Trigonal Ba3Sn3SiGe2 from first principles

This crystal was modelled from BaAlGe (P-6m2) by replacing 33.3% of the Ge by Si in an ordered pattern, then replacing Al by Sn.

How was it computed?
We optimised the atoms and lattice with plane-wave PBE in VASP, keeping the symmetry. For comparison we relaxed it with the machine-learned potential SevenNet-0.

Computing times, on virtual CPUs of a shared server
Method | k-points | One run
PBE (VASP) | 6×6×6 | not given
SCAN (GPAW) | 6×6×6 | 4.6 min on 8 CPUs
SevenNet-0 | n/a | under 1 s on 1 CPU
One run is the wall time to compute the 9-atom cell from scratch, at fixed geometry with those k-points, plus any analysis of its bands, orbitals and charges, which differs between methods.

The density of states is a broadened average over interpolated bands, and can be 20% or more from the value at the Fermi level itself.

What does the calculation predict?
Method | Formation energy (eV/atom) | Volume per atom (Å³) | Density of states at E_F (states/eV per atom)
PBE | −0.450 | 32.38 | 0.48
SevenNet-0 | −0.526 | 32.77 | n/a

It has no band gap in PBE.

What is known of its stability?
At 0 K, SevenNet-0 finds it unstable, with imaginary vibration at the zone centre (down to 45i cm⁻¹).

Where are the atoms?
data_Ba3Sn3SiGe2
_symmetry_space_group_name_H-M 'R32'
_symmetry_Int_Tables_number 155
_cell_length_a 8.267
_cell_length_b 8.267
_cell_length_c 14.774
_cell_angle_alpha 90
_cell_angle_beta 90
_cell_angle_gamma 120
loop_
_atom_site_label
_atom_site_fract_x
_atom_site_fract_y
_atom_site_fract_z
Sn1 0 0.3243 0
Si1 0 0 0
Ge1 0 0 0.3317
Ba1 0 0.6683 0.5